Monoclinic Ru3OsTe4Se4 from first principles

Ru3OsTe4Se4 was built from FeTeSe (P2/m) by replacing Fe by Os, then replacing 75% of the Os by Ru in an ordered pattern.

How was it computed?
r2SCAN: meta-GGA DFT (VASP), gave the structure
HSE06: hybrid DFT (VASP), at the r2SCAN geometry
PBEsol: plane-wave DFT (GPAW), relaxed for itself
PET-MAD-S 1.6: machine-learned potential, relaxed for itself

Computing times, on virtual CPUs of a shared Intel Xeon server
Method | k-points | One run
r2SCAN (VASP) | 4×4×4 | not given
r2SCAN (GPAW) | 4×4×4 | 7.1 min on 8 CPUs
PBEsol (GPAW) | 4×4×4 | 2.5 min on 4 CPUs
TPSS (VASP) | 4×4×4 | not given
MN15-L (VASP) | 4×4×4 | not given
B3PW91 (VASP) | 2×2×2 | not given
HSE06 (VASP) | 2×2×2 | not given
PET-MAD-S 1.6 | n/a | under 1 s on 1 CPU
PBEsol+DMFT (w2dynamics) | 6×6×6 | not given
One run is the wall time to compute the 12-atom cell from scratch, at fixed geometry with those k-points, plus any analysis of its bands, orbitals and charges, which differs between methods. DMFT's k-points and times are for primitive cells, which can have fewer atoms, and one run covers its bands and all the iterations of its loop.

Spin-orbit coupling is left out of the properties listed below, though the crystal holds Os and Te.

Where are the atoms?
The crystal is monoclinic (C2/m). Its primitive cell in fractional coordinates:
a, b, c = 6.487, 6.487, 7.367 Å; α, β, γ = 106.7°, 111.04°, 105.42°
Ru 0.0007 0.0007 0
Ru 0.4993 0.4993 0
Ru 0.75 0.25 0.5
Os 0.25 0.75 0.5
Se 0.045 0.3237 0.8687
Se 0.5442 0.823 0.8673
Se 0.455 0.1763 0.1313
Se 0.9558 0.677 0.1327
Te 0.5712 0.7936 0.3629
Te 0.0693 0.2917 0.3629
Te 0.4307 0.2083 0.6371
Te 0.9288 0.7064 0.6371

What does the calculation predict?
Property | r2SCAN | HSE06 | PBEsol | PET-MAD-S 1.6
Band gap (eV) | 0.09 | 0.56 | 0.00 | n/a
Formation energy (eV/atom) | −0.325 | n/a | −0.288 | −0.335
Volume per atom (Å³) | 21.03 | n/a | 20.41 | 21.08
Bulk modulus (GPa) | n/a | n/a | n/a | 111

Dynamical mean-field theory (PBEsol+DMFT in w2dynamics; U = 4.7 eV and J = 0.62 eV on Ru d; a static U of 3 eV on Se p and 2 eV on Te p) describes the paramagnet at 600 K. Such results depend on U and J, and a gap is typically 0.6 eV off. The paramagnet is an insulator, whose states are 36% Ru d just below the gap and 37% just above. It has a gap of about 0.2 eV and no large unscreened d moment.

What is known of its stability?
At 0 K, PET-MAD-S 1.6 finds no imaginary vibration in a supercell of 48 atoms.